Hexagonal Zr2RuSi from first principles

Zr2RuSi was derived from Zr2RuC (P63/mmc; itself made from Nb2AlC by substitution) by replacing C by Si.

How was it computed?
PBEsol: plane-wave DFT, gave the structure
PET-MAD-S 1.6: machine-learned potential, relaxed for itself
r2SCAN: meta-GGA DFT, relaxed for itself

Computing times, on virtual CPUs of a shared Intel Xeon (Granite Rapids) server
Method | k-points | One run
PBEsol | 12×12×3 | 39 s on 1 CPU
r2SCAN | 12×12×3 | 25 s on 1 CPU
PET-MAD-S 1.6 | n/a | under 1 s on 1 CPU
One run is the wall time to compute the 8-atom cell from scratch, at fixed geometry with those k-points, plus any analysis of its bands, orbitals and charges, which differs between methods.

A machine-learned potential finds that this structure, once disturbed, distorts and gains at least 262 meV per atom. The density of states is a broadened average over interpolated bands, and can be 20% or more from the value at the Fermi level itself.

Where are the atoms?
data_Zr2RuSi
_symmetry_space_group_name_H-M 'P63/mmc'
_symmetry_Int_Tables_number 194
_cell_length_a 3.33
_cell_length_b 3.33
_cell_length_c 15.283
_cell_angle_alpha 90
_cell_angle_beta 90
_cell_angle_gamma 120
loop_
_atom_site_label
_atom_site_fract_x
_atom_site_fract_y
_atom_site_fract_z
Si1 0 0 0
Zr1 0.3333 0.6667 0.1252
Ru1 0.6667 0.3333 0.25

What is known of its stability?
At 0 K, PBEsol finds almost no stiffness against one strain.

What does the calculation predict?
Formation energy (eV/atom): PBEsol gives −0.275, PET-MAD-S 1.6 gives −0.346, r2SCAN gives −0.277
Volume per atom (Å³): PBEsol gives 18.34, PET-MAD-S 1.6 gives 19.12, r2SCAN gives 18.93
Bulk modulus (GPa): PET-MAD-S 1.6 gives 128
Density of states at E_F (states/eV per atom): PBEsol gives 0.76, r2SCAN gives 0.81
Highest phonon at Γ (cm⁻¹): PBEsol gives 393, PET-MAD-S 1.6 gives 392, r2SCAN gives 386

It has no band gap in PBEsol, and the states at the Fermi level are mainly Zr d and Ru d.